Crystal record: SrCu3Si2 (P63/mmc)

The starting structure is a calculated one from the Alexandria database (agm002240099).

r2SCAN: meta-GGA DFT (our DFT code), gave the structure
PBEsol: plane-wave DFT (our DFT code), relaxed for itself
PET-MAD-S 1.6: machine-learned potential, relaxed for itself
r2SCAN+D3(BJ): meta-GGA DFT (our DFT code), relaxed for itself

Computing times, on virtual CPUs of a shared AMD EPYC server
Method | k-points | One run
r2SCAN (our DFT code) | 10×10×3 | 61 s on 1 CPU
r2SCAN (VASP) | 10×10×3 | not given
PBEsol (our DFT code) | 10×10×3 | 25 s on 1 CPU
r2SCAN+D3(BJ) (our DFT code) | 10×10×3 | 30 s on 1 CPU
HSE06 (our DFT code) | 10×10×3 | 35 s on 12 CPUs
HISS (our DFT code) | 10×10×3 | 37 s on 12 CPUs
PET-MAD-S 1.6 | n/a | under 1 s on 1 CPU
One run is the wall time to compute the 12-atom cell from scratch, at fixed geometry with those k-points, plus any analysis of its bands, orbitals and charges, which differs between methods.

The density of states is a broadened average over interpolated bands, and can be 20% or more from the value at the Fermi level itself.

The crystal is hexagonal (P63/mmc). Its primitive cell in extended XYZ format, in Å:
12
Lattice="4.0304 0 0 -2.0152 3.4904 0 0 0 14.3881" pbc="T T T"
Si 0 2.327 8.61
Si 2.015 1.163 5.778
Si 2.015 1.163 1.416
Si 0 2.327 12.972
Cu 0 0 0
Cu 0 0 7.194
Cu 0 2.327 1.04
Cu 2.015 1.163 13.348
Cu 2.015 1.163 8.234
Cu 0 2.327 6.154
Sr 0 0 3.597
Sr 0 0 10.791

At 0 K, PBEsol finds no imaginary vibration at the zone centre, though PET-MAD-S 1.6 finds it unstable against strain.

Property | Method and value
Formation energy (eV/atom) | r2SCAN gives −0.238, PBEsol gives −0.266, PET-MAD-S 1.6 gives −0.247, r2SCAN+D3(BJ) gives −0.236
Volume per atom (Å³) | r2SCAN gives 16.87, PBEsol gives 16.46, PET-MAD-S 1.6 gives 16.71, r2SCAN+D3(BJ) gives 16.49
Bulk modulus (GPa) | PBEsol gives 90
Density of states within 0.4 eV of E_F (states/eV per atom) | r2SCAN gives 0.35, PBEsol gives 0.36, r2SCAN+D3(BJ) gives 0.34
Shear modulus (GPa) | PBEsol gives 40
Debye temperature from elasticity (K) | PBEsol gives 349
Highest phonon at Γ (cm⁻¹) | PBEsol gives 318, PET-MAD-S 1.6 gives 317

It has no band gap in r2SCAN. It has none in HSE06 or HISS either.